Relaxed structures: HfTi5NbN7

The amount of Mo in HfTi5NbN7 was varied, by putting it in place of one Ti atom (site 5 of 5) in cells of 28 and 14 atoms. In each cell the atoms and the lattice relaxed.

HfTi5NbN7 (Imm2), relaxed in PBEsol:
{"group": "Imm2", "cell": {"a": 3.015, "b": 4.289, "c": 21.234}, "sites": [["Hf", "2a", 0, 0, 0.1418], ["N", "2b", 0, 0.5, 0.1391], ["N", "2b", 0, 0.5, 0.2915], ["N", "2b", 0, 0.5, 0.428], ["N", "2b", 0, 0.5, 0.5672], ["N", "2b", 0, 0.5, 0.7181], ["N", "2b", 0, 0.5, 0.8585], ["N", "2b", 0, 0.5, 0.998], ["Nb", "2a", 0, 0, 0.718], ["Ti", "2a", 0, 0, 0.2888], ["Ti", "2a", 0, 0, 0.4287], ["Ti", "2a", 0, 0, 0.5657], ["Ti", "2a", 0, 0, 0.859], ["Ti", "2a", 0, 0, 0.9976]]}

HfTi5NbN7 (Imm2), relaxed in HSE06:
{"group": "Imm2", "cell": {"a": 3.02, "b": 4.294, "c": 21.261}, "sites": [["Hf", "2a", 0, 0, 0.142], ["N", "2b", 0, 0.5, 0.139], ["N", "2b", 0, 0.5, 0.2927], ["N", "2b", 0, 0.5, 0.4277], ["N", "2b", 0, 0.5, 0.5671], ["N", "2b", 0, 0.5, 0.7181], ["N", "2b", 0, 0.5, 0.8584], ["N", "2b", 0, 0.5, 0.9978], ["Nb", "2a", 0, 0, 0.7193], ["Ti", "2a", 0, 0, 0.2879], ["Ti", "2a", 0, 0, 0.4294], ["Ti", "2a", 0, 0, 0.5645], ["Ti", "2a", 0, 0, 0.8583], ["Ti", "2a", 0, 0, 0.9979]]}

Mo substituting for Ti (site 5 of 5) in HfTi5NbN7 (Imm2), 10% Mo, relaxed in r2SCAN:
28
Lattice="3.0368 4.3169 -0.003 -3.0427 4.3211 0.0044 -1.5315 -2.1567 10.7126" pbc="T T T"
Ti 0.015 0.036 0.042
Ti 0.027 4.277 0.047
N 0.015 6.471 0.028
Mo 1.446 2.133 1.544
Ti -1.474 2.163 1.521
N -1.509 4.262 1.524
N 1.526 4.353 1.537
Ti 0.023 0.046 2.982
Ti 0.016 4.283 2.998
N 0.01 6.478 3.04
N -0.063 2.16 3.091
N -1.523 4.33 4.393
N 1.514 4.311 4.503
Ti -1.541 6.45 4.514
Ti -1.548 2.202 4.555
N -3.06 2.157 6.047
N -0.013 2.16 6.046
Nb -2.937 4.323 6.044
Nb -0.125 4.311 6.036
N -1.528 -0.003 7.694
Hf -1.535 2.153 7.681
Hf 1.503 2.16 7.669
N -1.542 4.316 7.792
N -3.048 2.161 9.269
N -0.008 2.151 9.262
Ti -3.059 4.307 9.34
Ti -0.041 4.325 9.254
N -1.59 -0.002 10.692

Mo substituting for Ti (site 5 of 5) in HfTi5NbN7 (Imm2), 10% Mo, relaxed in PBEsol:
28
Lattice="3.0221 4.2897 -0.0006 -3.0231 4.2904 0.0014 -1.5146 -2.1438 10.6172" pbc="T T T"
Ti -0.005 0 0.047
Ti 0.011 4.278 0.049
N 0.028 6.429 0.02
Ti -1.486 2.143 1.507
Mo 1.482 2.143 1.513
N -1.509 4.248 1.516
N 1.51 4.327 1.528
N -0.038 2.143 3.037
Ti -3.019 4.296 2.978
Ti 0.001 4.28 2.987
N 0.022 6.434 3.013
N -1.514 4.296 4.387
Ti -1.52 2.159 4.508
N 1.51 4.283 4.456
Ti -1.516 6.423 4.472
N -3.033 2.142 5.981
N 0 2.142 5.981
Nb -2.959 4.288 5.987
Nb -0.068 4.285 5.986
N -1.509 -0.005 7.632
Hf -1.517 2.138 7.607
Hf 1.506 2.144 7.602
N -1.527 4.286 7.693
N -3.027 2.146 9.196
N -0.004 2.136 9.19
Ti -3.027 4.288 9.243
Ti -0.016 4.283 9.171
N -1.559 -0.005 10.61

Mo substituting for Ti (site 5 of 5) in HfTi5NbN7 (Imm2), 10% Mo, relaxed in HSE06:
28
Lattice="3.0118 4.2986 -0.0038 -3.0282 4.3101 0.0104 -1.531 -2.1411 10.6738" pbc="T T T"
Ti 0.048 0.104 0.024
Ti 0.034 4.2 0.033
N 0.001 6.439 0.027
Ti -1.437 2.156 1.532
N -1.494 4.231 1.517
N 1.518 4.328 1.533
Mo 1.406 2.096 1.561
Ti 0.056 0.113 2.961
Ti 0.028 4.239 2.992
N -0.002 6.456 3.033
N -0.097 2.167 3.104
N -1.511 4.322 4.369
N 1.501 4.302 4.479
Ti -1.562 6.419 4.481
Ti -1.581 2.23 4.557
N -3.057 2.154 6.016
N -0.026 2.165 6.005
Nb -2.913 4.315 6.034
Nb -0.141 4.305 6.006
Hf 1.483 2.148 7.638
N -1.531 0.005 7.683
Hf -1.531 2.156 7.661
N -1.543 4.305 7.769
N -0.009 2.149 9.242
N -3.028 2.154 9.247
Ti -0.093 4.336 9.215
Ti -0.055 -0.036 9.322
N -1.617 0.011 10.659

Mo substituting for Ti (site 5 of 5) in HfTi5NbN7 (Imm2), 20% Mo, relaxed in r2SCAN:
14
Lattice="-3.0365 0 0 0 4.3556 -0.0164 1.5183 -2.1374 -10.669" pbc="T T T"
Ti -1.532 -1.998 -10.539
Mo -0.014 -0.103 -9.204
N -0.014 2.081 -9.122
Ti -1.532 2.262 -7.68
N -1.532 -0.003 -7.605
N -0.014 2.193 -6.235
Ti -0.014 0.014 -6.112
Nb -1.532 2.211 -4.659
N -1.532 0.035 -4.632
Hf -0.014 0.038 -3.025
N -0.014 2.217 -2.951
N -1.532 0.049 -1.419
Ti -1.532 2.203 -1.39
N -0.014 2.26 -0.042

Mo substituting for Ti (site 5 of 5) in HfTi5NbN7 (Imm2), 20% Mo, relaxed in PBEsol:
14
Lattice="-3.0192 0 0 0 4.3203 -0.005 1.5096 -2.1478 -10.594" pbc="T T T"
Ti -1.523 -2.049 -10.493
Mo -0.014 -0.107 -9.095
N -0.014 2.052 -9.059
Ti -1.523 2.236 -7.618
N -1.523 0.017 -7.547
N -0.014 2.173 -6.174
Ti -0.014 0.007 -6.086
N -1.523 0.024 -4.61
Nb -1.523 2.183 -4.607
Hf -0.014 0.024 -2.997
N -0.014 2.185 -2.929
N -1.523 0.025 -1.399
Ti -1.523 2.172 -1.39
N -0.014 2.212 -0.015

Mo substituting for Ti (site 5 of 5) in HfTi5NbN7 (Imm2), 20% Mo, relaxed in HSE06:
14
Lattice="-3.0181 0 0 0 4.3424 -0.0294 1.509 -2.099 -10.6128" pbc="T T T"
Ti -1.523 -1.914 -10.453
Mo -0.014 -0.094 -9.204
N -0.014 2.094 -9.062
N -1.523 -0.022 -7.58
Ti -1.523 2.265 -7.64
N -0.014 2.189 -6.225
Ti -0.014 0.021 -6.062
Nb -1.523 2.216 -4.656
N -1.523 0.047 -4.622
Hf -0.014 0.051 -3.03
N -0.014 2.224 -2.93
N -1.523 0.072 -1.402
Ti -1.523 2.21 -1.374
N -0.014 2.282 -0.068
